Relaxed structures: Mn2FeB2

Films of Mn2FeB2 with (101) faces were cut to different thicknesses. Each has the bulk's composition, and bare surfaces. Indices refer to the conventional cell of the ordered crystal (P4/mbm). The in-plane lattice was held at the bulk's, and all atoms relaxed.

The (101) surface of Mn2FeB2 (P4/mbm), 5.1 Å film, spin-polarized, relaxed in PBEsol:
20
Lattice="5.3625 0 0 0 6.1128 0 0 0 17.743" pbc="T T F"
Mn 4.384 1.513 6.578
B 2.017 4.737 6.809
Fe 0.03 5.342 6.99
B 3.305 5.887 7.205
Mn 1.004 3.18 7.546
B 0.671 1.089 7.848
Mn 3.552 3.902 7.834
Fe 2.672 1.596 8.229
B 4.734 2.232 8.482
Mn 1.763 5.562 8.72
Mn 4.444 0.086 9.023
B 2.053 3.416 9.261
Fe 5.354 4.051 9.514
Mn 0.87 1.746 9.909
B 3.352 4.558 9.895
Mn 3.685 2.468 10.197
B 0.624 5.874 10.538
Fe 2.711 0.306 10.753
B 4.698 0.911 10.934
Mn 1.702 4.134 11.165

The (101) surface of Mn2FeB2 (P4/mbm), 5.1 Å film, spin-polarized, relaxed in r2SCAN (doubtful):
20
Lattice="5.4838 0 0 0 6.236 0 0 0 17.743" pbc="T T F"
Mn 4.45 1.558 6.491
B 2.125 4.876 6.773
Fe 0.109 5.51 6.904
B 3.393 5.982 7.155
Mn 1.02 3.254 7.424
Mn 3.633 3.954 7.838
B 0.643 1.126 7.855
Fe 2.701 1.623 8.193
B 4.833 2.269 8.478
Mn 1.77 5.662 8.753
Mn 4.512 0.1 8.99
B 2.091 3.493 9.265
Fe 5.443 4.139 9.55
Mn 0.891 1.808 9.905
B 3.385 4.636 9.888
Mn 3.762 2.507 10.319
B 0.651 6.015 10.588
Fe 2.851 0.251 10.839
B 4.866 0.886 10.97
Mn 1.708 4.204 11.252

The (101) surface of Mn2FeB2 (P4/mbm), 6.4 Å film, spin-polarized, relaxed in PBEsol:
25
Lattice="5.3625 0 0 0 6.1128 0 0 0 19.0301" pbc="T T F"
Mn 4.376 1.519 6.584
B 2.002 4.75 6.821
Fe 0.013 5.341 7.033
B 3.302 5.897 7.224
Mn 0.999 3.161 7.525
B 0.664 1.082 7.848
Mn 3.546 3.885 7.809
Fe 2.665 1.602 8.211
B 4.728 2.216 8.516
Mn 1.754 5.567 8.721
Mn 4.442 0.139 9.075
B 2.045 3.431 9.252
Fe 0 4 9.515
B 3.317 4.569 9.778
Mn 0.92 1.748 9.955
Mn 3.608 2.433 10.309
B 0.634 5.784 10.514
Fe 2.698 0.285 10.819
B 4.699 0.806 11.182
Mn 1.817 4.115 11.221
Mn 4.364 4.839 11.505
B 2.06 2.103 11.806
Fe 5.349 2.659 11.997
B 3.36 3.25 12.209
Mn 0.986 0.368 12.446

The (101) surface of Mn2FeB2 (P4/mbm), 6.4 Å film, spin-polarized, relaxed in r2SCAN (doubtful):
25
Lattice="5.4838 0 0 0 6.236 0 0 0 19.0301" pbc="T T F"
Mn 4.453 1.555 6.485
B 2.13 4.867 6.754
Fe 0.093 5.497 6.9
B 3.422 5.967 7.152
Mn 1.011 3.239 7.42
Mn 3.655 3.934 7.799
B 0.639 1.117 7.859
Fe 2.703 1.604 8.205
B 4.832 2.248 8.494
Mn 1.766 5.647 8.684
Mn 4.533 0.122 9.051
B 2.109 3.505 9.217
Fe 0 4.081 9.515
B 3.375 4.656 9.813
Mn 0.951 1.803 9.979
Mn 3.717 2.515 10.346
B 0.651 5.914 10.536
Fe 2.781 0.321 10.826
B 4.845 0.808 11.171
Mn 1.829 4.227 11.231
Mn 4.473 4.922 11.61
B 2.062 2.194 11.878
Fe 5.39 2.664 12.13
B 3.354 3.294 12.276
Mn 1.031 0.37 12.545

The (101) surface of Mn2FeB2 (P4/mbm), 7.7 Å film, spin-polarized, relaxed in PBEsol:
30
Lattice="5.3625 0 0 0 6.1128 0 0 0 20.3171" pbc="T T F"
Mn 4.37 1.534 6.609
B 2.018 4.737 6.808
Fe 0.02 5.345 7.008
B 3.306 5.894 7.215
Mn 1.004 3.164 7.527
B 0.667 1.09 7.846
Mn 3.555 3.894 7.829
Fe 2.674 1.599 8.249
B 4.727 2.229 8.542
Mn 1.758 5.568 8.702
Mn 4.448 0.136 9.059
B 2.049 3.432 9.253
Fe 0.008 4.012 9.501
B 3.325 4.561 9.812
Mn 0.926 1.746 9.957
Mn 3.607 2.494 10.36
B 0.644 5.791 10.505
Fe 2.689 0.227 10.816
B 4.731 0.808 11.065
Mn 1.767 4.104 11.259
Mn 4.439 4.784 11.616
B 2.046 2.01 11.775
Fe 5.356 2.64 12.068
Mn 0.874 0.345 12.488
B 3.348 3.15 12.471
Mn 3.685 1.076 12.79
B 0.625 4.458 13.102
Fe 2.701 5.008 13.309
B 4.699 5.615 13.509
Mn 1.689 2.705 13.708

The (101) surface of Mn2FeB2 (P4/mbm), 7.7 Å film, spin-polarized, relaxed in r2SCAN (doubtful):
30
Lattice="5.4838 0 0 0 6.236 0 0 0 20.3171" pbc="T T F"
Mn 4.455 1.547 6.483
B 2.123 4.863 6.737
Fe 0.097 5.497 6.889
B 3.406 5.961 7.118
Mn 1.011 3.242 7.426
Mn 3.651 3.924 7.798
B 0.64 1.116 7.855
Fe 2.703 1.604 8.198
B 4.825 2.241 8.494
Mn 1.773 5.632 8.689
Mn 4.532 0.103 9.02
B 2.103 3.503 9.22
Fe 5.479 4.071 9.524
B 3.377 4.64 9.818
Mn 0.953 1.793 9.942
Mn 3.695 2.532 10.375
B 0.635 5.92 10.499
Fe 2.737 0.254 10.793
B 4.845 0.822 11.097
Mn 1.79 4.221 11.297
Mn 4.515 4.929 11.628
B 2.083 2.084 11.823
Fe 5.445 2.72 12.119
Mn 0.909 0.4 12.519
B 3.382 3.208 12.462
Mn 3.753 1.082 12.891
B 0.665 4.6 13.199
Fe 2.839 5.064 13.428
B 4.865 5.698 13.58
Mn 1.713 2.778 13.834

The (101) surface of Mn2FeB2 (P4/mbm), 9.0 Å film, spin-polarized, relaxed in PBEsol:
35
Lattice="5.3625 0 0 0 6.1128 0 0 0 21.6042" pbc="T T F"
Mn 4.363 1.532 6.598
B 2.009 4.745 6.802
Fe 0.017 5.352 7.002
B 3.302 5.898 7.21
Mn 0.997 3.164 7.519
B 0.662 1.089 7.842
Mn 3.551 3.9 7.821
Fe 2.667 1.603 8.241
B 4.72 2.23 8.529
Mn 1.75 5.563 8.702
Mn 4.447 0.133 9.065
B 2.047 3.436 9.245
Fe 5.361 4.011 9.515
B 3.327 4.569 9.824
Mn 0.915 1.748 9.952
Mn 3.607 2.487 10.351
B 0.641 5.795 10.505
Fe 2.681 0.239 10.802
B 4.722 0.797 11.099
Mn 1.755 4.104 11.253
Mn 4.448 4.843 11.652
B 2.036 2.022 11.78
Fe 0.001 2.58 12.089
B 3.315 3.155 12.359
Mn 0.916 0.346 12.539
Mn 3.612 1.029 12.902
B 0.642 4.362 13.075
Fe 2.695 4.988 13.363
Mn 1.811 2.691 13.783
B 4.701 5.503 13.763
Mn 4.366 3.427 14.085
B 2.06 0.694 14.394
Fe 5.345 1.24 14.602
B 3.353 1.847 14.802
Mn 1 5.059 15.006

The (101) surface of Mn2FeB2 (P4/mbm), 9.0 Å film, spin-polarized, relaxed in r2SCAN (doubtful):
35
Lattice="5.4838 0 0 0 6.236 0 0 0 21.6042" pbc="T T F"
Mn 4.464 1.538 6.465
B 2.124 4.85 6.741
Fe 0.099 5.483 6.881
B 3.412 5.955 7.12
Mn 1.011 3.238 7.426
B 0.645 1.109 7.841
Mn 3.652 3.919 7.79
Fe 2.708 1.599 8.176
B 4.83 2.235 8.477
Mn 1.775 5.634 8.684
Mn 4.535 0.102 9.018
B 2.104 3.495 9.209
Fe 5.477 4.068 9.518
B 3.386 4.635 9.815
Mn 0.949 1.773 9.939
Mn 3.694 2.516 10.352
B 0.638 5.915 10.501
Fe 2.742 0.244 10.802
B 4.846 0.81 11.104
Mn 1.79 4.208 11.252
Mn 4.535 4.951 11.665
B 2.098 2.089 11.789
Fe 0.007 2.656 12.086
B 3.38 3.229 12.395
Mn 0.949 0.387 12.586
Mn 3.709 1.09 12.92
B 0.654 4.489 13.128
Fe 2.776 5.126 13.428
Mn 1.832 2.805 13.814
B 4.839 5.616 13.763
Mn 4.473 3.486 14.178
B 2.072 0.77 14.484
Fe 5.384 1.241 14.724
B 3.359 1.874 14.863
Mn 1.02 5.187 15.139
